Relaxed structures: Sc4SnC2Se

Films of Sc4SnC2Se with (11-20) faces were cut to different thicknesses. Each has the bulk's composition, and bare surfaces. Indices refer to the conventional cell of the ordered crystal (P-6m2). The in-plane lattice was held at the bulk's, and all atoms relaxed.

The (11-20) surface of Sc4SnC2Se (P-6m2), 3.4 Å film, relaxed in r2SCAN:
16
Lattice="13.5575 0 0 0 5.9629 0 0 0 14.7019" pbc="T T F"
Se 6.779 1.383 6.041
Sc 2.428 0.665 6.617
Sc 11.13 0.665 6.617
Sn 0 2.454 6.83
Sc 5.033 3.353 6.769
Sc 8.524 3.353 6.769
C 3.702 4.995 7.086
C 9.855 4.995 7.086
C 3.702 2.014 7.616
C 9.855 2.014 7.616
Sc 5.033 0.372 7.933
Sc 8.524 0.372 7.933
Sn 0 5.435 7.872
Sc 2.428 3.646 8.085
Sc 11.13 3.646 8.085
Se 6.779 4.364 8.661

The (11-20) surface of Sc4SnC2Se (P-6m2), 3.4 Å film, relaxed in PBEsol:
16
Lattice="13.486 0 0 0 5.8934 0 0 0 14.7019" pbc="T T F"
Se 6.743 1.341 6.078
Sc 2.418 0.654 6.6
Sc 11.068 0.654 6.6
Sc 5.008 3.327 6.74
Sc 8.478 3.327 6.74
Sn 0 2.42 6.848
C 3.683 4.943 7.112
C 9.803 4.943 7.112
C 3.683 1.996 7.59
C 9.803 1.996 7.59
Sn 0 5.367 7.854
Sc 5.008 0.38 7.962
Sc 8.478 0.38 7.962
Sc 2.418 3.601 8.102
Sc 11.068 3.601 8.102
Se 6.743 4.287 8.624

The (11-20) surface of Sc4SnC2Se (P-6m2), 5.1 Å film, relaxed in r2SCAN:
24
Lattice="13.5575 0 0 0 5.9629 0 0 0 16.4039" pbc="T T F"
Se 6.779 1.422 5.951
Sc 2.498 0.741 6.608
Sc 11.059 0.741 6.608
Sc 4.852 3.183 6.579
Sc 8.706 3.183 6.579
Sn 0 2.524 6.677
C 3.694 4.986 6.72
C 9.863 4.986 6.72
Sc 4.955 0.086 8.202
Sc 8.603 0.086 8.202
C 3.716 1.998 8.202
C 9.841 1.998 8.202
Sc 2.423 3.932 8.202
Sc 11.135 3.932 8.202
Se 6.779 4.133 8.202
Sn 0 5.897 8.202
Sn 0 2.524 9.727
C 3.694 4.986 9.684
C 9.863 4.986 9.684
Sc 2.498 0.741 9.796
Sc 11.059 0.741 9.796
Sc 4.852 3.183 9.825
Sc 8.706 3.183 9.825
Se 6.779 1.422 10.453

The (11-20) surface of Sc4SnC2Se (P-6m2), 5.1 Å film, relaxed in PBEsol:
24
Lattice="13.486 0 0 0 5.8934 0 0 0 16.4039" pbc="T T F"
Se 6.743 1.35 6.04
Sc 2.473 0.745 6.627
Sc 11.013 0.745 6.627
Sc 4.825 3.128 6.589
Sc 8.661 3.128 6.589
Sn 0 2.565 6.7
C 3.684 4.936 6.733
C 9.802 4.936 6.733
Sc 4.948 0.087 8.202
Sc 8.538 0.087 8.202
C 3.688 1.975 8.202
C 9.798 1.975 8.202
Sc 2.423 3.9 8.202
Sc 11.063 3.9 8.202
Se 6.743 4.05 8.202
Sn 0 5.79 8.202
Sn 0 2.565 9.703
C 3.684 4.936 9.671
C 9.802 4.936 9.671
Sc 2.473 0.745 9.776
Sc 11.013 0.745 9.776
Sc 4.825 3.128 9.814
Sc 8.661 3.128 9.814
Se 6.743 1.35 10.363

The (11-20) surface of Sc4SnC2Se (P-6m2), 6.8 Å film, relaxed in r2SCAN:
32
Lattice="13.5575 0 0 0 5.9629 0 0 0 18.1058" pbc="T T F"
Se 6.779 1.325 5.971
Sc 2.453 0.776 6.641
Sc 11.105 0.776 6.641
Sc 4.865 3.171 6.603
Sc 8.693 3.171 6.603
C 3.659 4.982 6.829
C 9.898 4.982 6.829
Sn 0 2.634 6.926
C 3.699 1.991 8.006
C 9.858 1.991 8.006
Sc 4.98 0.137 8.05
Sc 8.578 0.137 8.05
Se 6.779 4.122 8.144
Sn 0 5.715 8.102
Sc 2.47 3.91 8.244
Sc 11.087 3.91 8.244
Sc 2.47 0.928 9.862
Sc 11.087 0.928 9.862
Se 6.779 1.14 9.962
Sn 0 2.733 10.004
Sc 4.98 3.119 10.055
Sc 8.578 3.119 10.055
C 3.699 4.972 10.099
C 9.858 4.972 10.099
Sn 0 5.615 11.18
C 3.659 2 11.277
C 9.898 2 11.277
Sc 4.865 0.189 11.503
Sc 8.693 0.189 11.503
Sc 2.453 3.758 11.465
Sc 11.105 3.758 11.465
Se 6.779 4.306 12.134

The (11-20) surface of Sc4SnC2Se (P-6m2), 6.8 Å film, relaxed in PBEsol:
32
Lattice="13.486 0 0 0 5.8934 0 0 0 18.1058" pbc="T T F"
Se 6.743 1.279 6.05
Sc 4.84 3.125 6.621
Sc 8.646 3.125 6.621
Sc 2.448 0.781 6.662
Sc 11.038 0.781 6.662
C 3.639 4.925 6.85
C 9.847 4.925 6.85
Sn 0 2.62 6.942
C 3.683 1.973 8.033
C 9.803 1.973 8.033
Sc 4.956 0.125 8.084
Sc 8.53 0.125 8.084
Se 6.743 4.059 8.148
Sn 0 5.654 8.11
Sc 2.459 3.874 8.27
Sc 11.027 3.874 8.27
Sc 2.459 0.927 9.836
Sc 11.027 0.927 9.836
Se 6.743 1.113 9.958
Sn 0 2.707 9.996
Sc 4.956 3.071 10.022
Sc 8.53 3.071 10.022
C 3.683 4.919 10.073
C 9.803 4.919 10.073
Sn 0 5.567 11.164
C 3.639 1.979 11.256
C 9.847 1.979 11.256
Sc 2.448 3.728 11.444
Sc 11.038 3.728 11.444
Sc 4.84 0.178 11.485
Sc 8.646 0.178 11.485
Se 6.743 4.226 12.056

The (11-20) surface of Sc4SnC2Se (P-6m2), 8.5 Å film, relaxed in r2SCAN:
40
Lattice="13.5575 0 0 0 5.9629 0 0 0 19.8077" pbc="T T F"
Se 6.779 1.389 5.865
Sc 2.459 0.772 6.622
Sc 11.099 0.772 6.622
Sc 4.855 3.151 6.563
Sc 8.702 3.151 6.563
Sn 0 2.566 6.662
C 3.634 4.965 6.756
C 9.924 4.965 6.756
Sc 4.928 0.045 8.137
Sc 8.63 0.045 8.137
C 3.694 1.992 8.112
C 9.863 1.992 8.112
Se 6.779 4.079 8.094
Sc 2.425 3.943 8.2
Sc 11.133 3.943 8.2
Sn 0 5.961 8.316
Sc 2.527 0.951 9.904
Sc 11.03 0.951 9.904
Se 6.779 1.109 9.904
Sn 0 2.796 9.904
Sc 4.864 3.038 9.904
Sc 8.694 3.038 9.904
C 3.714 4.986 9.904
C 9.844 4.986 9.904
Sn 0 5.961 11.491
Sc 2.425 3.943 11.608
Sc 11.133 3.943 11.608
Sc 4.928 0.045 11.67
Sc 8.63 0.045 11.67
C 3.694 1.992 11.696
C 9.863 1.992 11.696
Se 6.779 4.079 11.714
Sn 0 2.566 13.146
C 3.634 4.965 13.051
C 9.924 4.965 13.051
Sc 2.459 0.772 13.186
Sc 11.099 0.772 13.186
Sc 4.855 3.151 13.244
Sc 8.702 3.151 13.244
Se 6.779 1.389 13.943

The (11-20) surface of Sc4SnC2Se (P-6m2), 8.5 Å film, relaxed in PBEsol:
40
Lattice="13.486 0 0 0 5.8934 0 0 0 19.8077" pbc="T T F"
Se 6.743 1.312 5.983
Sc 4.835 3.099 6.594
Sc 8.651 3.099 6.594
Sc 2.445 0.774 6.66
Sc 11.041 0.774 6.66
Sn 0 2.598 6.767
C 3.623 4.911 6.779
C 9.863 4.911 6.779
C 3.674 1.97 8.126
C 9.812 1.97 8.126
Se 6.743 4.013 8.118
Sc 4.917 0.049 8.155
Sc 8.569 0.049 8.155
Sc 2.436 3.91 8.235
Sc 11.05 3.91 8.235
Sn 0 5.838 8.325
Sc 2.509 0.955 9.904
Sc 10.977 0.955 9.904
Se 6.743 1.086 9.904
Sn 0 2.806 9.904
Sc 4.852 2.997 9.904
Sc 8.634 2.997 9.904
C 3.705 4.936 9.904
C 9.781 4.936 9.904
Sn 0 5.838 11.483
Sc 2.436 3.91 11.573
Sc 11.05 3.91 11.573
Sc 4.917 0.049 11.653
Sc 8.569 0.049 11.653
C 3.674 1.97 11.681
C 9.812 1.97 11.681
Se 6.743 4.013 11.689
Sn 0 2.598 13.04
C 3.623 4.911 13.028
C 9.863 4.911 13.028
Sc 2.445 0.774 13.147
Sc 11.041 0.774 13.147
Sc 4.835 3.099 13.213
Sc 8.651 3.099 13.213
Se 6.743 1.312 13.825
